Relaxed structures: SnGeSi6

Biaxial strain was applied to SnGeSi6 in the (010) plane. Positive strain is tensile. Indices refer to the conventional cell of the ordered crystal (Cm). On the hexagonal axes of the simpler crystal in which Ge and Sn aren't told apart, (010) is of the type {11-20}. The atoms and the rest of the lattice relaxed, so that the only stress is the imposed one.

SnGeSi6 (Cm), relaxed in PBE (GPAW):
{"group": "Cm", "cell": {"a": 13.255, "b": 3.996, "c": 6.924, "beta": 99.99}, "sites": [["Ge", "2a", 0.1872, 0, 0.062], ["Si", "2a", 0.1164, 0, 0.3568], ["Si", "2a", 0.1208, 0.5, 0.888], ["Si", "2a", 0.3748, 0, 0.1255], ["Si", "2a", 0.3875, 0.5, 0.6293], ["Si", "2a", 0.4356, 0.5, 0.3076], ["Si", "2a", 0.4396, 0, 0.8181], ["Sn", "2a", 0.1881, 0.5, 0.5628]]}

SnGeSi6 (Cm), -0.8% biaxial strain in the (010) plane, relaxed in PBE (GPAW):
{"group": "Cm", "cell": {"a": 13.149, "b": 4.013, "c": 6.869, "beta": 99.99}, "sites": [["Ge", "2a", 0.3129, 0.5, 0.9388], ["Si", "2a", 0.0606, 0.5, 0.1822], ["Si", "2a", 0.0648, 0, 0.6928], ["Si", "2a", 0.1121, 0, 0.37], ["Si", "2a", 0.1251, 0.5, 0.8739], ["Si", "2a", 0.3789, 0, 0.1114], ["Si", "2a", 0.3835, 0.5, 0.6428], ["Sn", "2a", 0.3121, 0, 0.4381]]}

SnGeSi6 (Cm), +0.8% biaxial strain in the (010) plane, relaxed in PBE (GPAW):
{"group": "Cm", "cell": {"a": 13.361, "b": 3.982, "c": 6.979, "beta": 99.99}, "sites": [["Ge", "2a", 0.1872, 0, 0.0628], ["Si", "2a", 0.1162, 0, 0.3563], ["Si", "2a", 0.1206, 0.5, 0.8874], ["Si", "2a", 0.3747, 0, 0.125], ["Si", "2a", 0.3872, 0.5, 0.6287], ["Si", "2a", 0.4359, 0.5, 0.3081], ["Si", "2a", 0.4399, 0, 0.8183], ["Sn", "2a", 0.1882, 0.5, 0.5635]]}

SnGeSi6 (Cm), +1.6% biaxial strain in the (010) plane, relaxed in PBE (GPAW):
{"group": "Cm", "cell": {"a": 13.467, "b": 3.968, "c": 7.035, "beta": 99.99}, "sites": [["Ge", "2a", 0.1873, 0, 0.0634], ["Si", "2a", 0.1161, 0, 0.3559], ["Si", "2a", 0.1205, 0.5, 0.8868], ["Si", "2a", 0.3746, 0, 0.1246], ["Si", "2a", 0.3869, 0.5, 0.6282], ["Si", "2a", 0.4362, 0.5, 0.3085], ["Si", "2a", 0.4401, 0, 0.8185], ["Sn", "2a", 0.1883, 0.5, 0.564]]}

SnGeSi6 (Cm), +1.6% biaxial strain in the (010) plane, other dimensions held, relaxed in PBE (GPAW):
{"group": "Cm", "cell": {"a": 13.467, "b": 3.996, "c": 7.035, "beta": 99.99}, "sites": [["Ge", "2a", 0.1871, 0, 0.0631], ["Si", "2a", 0.1162, 0, 0.3563], ["Si", "2a", 0.1206, 0.5, 0.8871], ["Si", "2a", 0.3747, 0, 0.1249], ["Si", "2a", 0.387, 0.5, 0.6285], ["Si", "2a", 0.4362, 0.5, 0.3083], ["Si", "2a", 0.44, 0, 0.8183], ["Sn", "2a", 0.1881, 0.5, 0.5635]]}
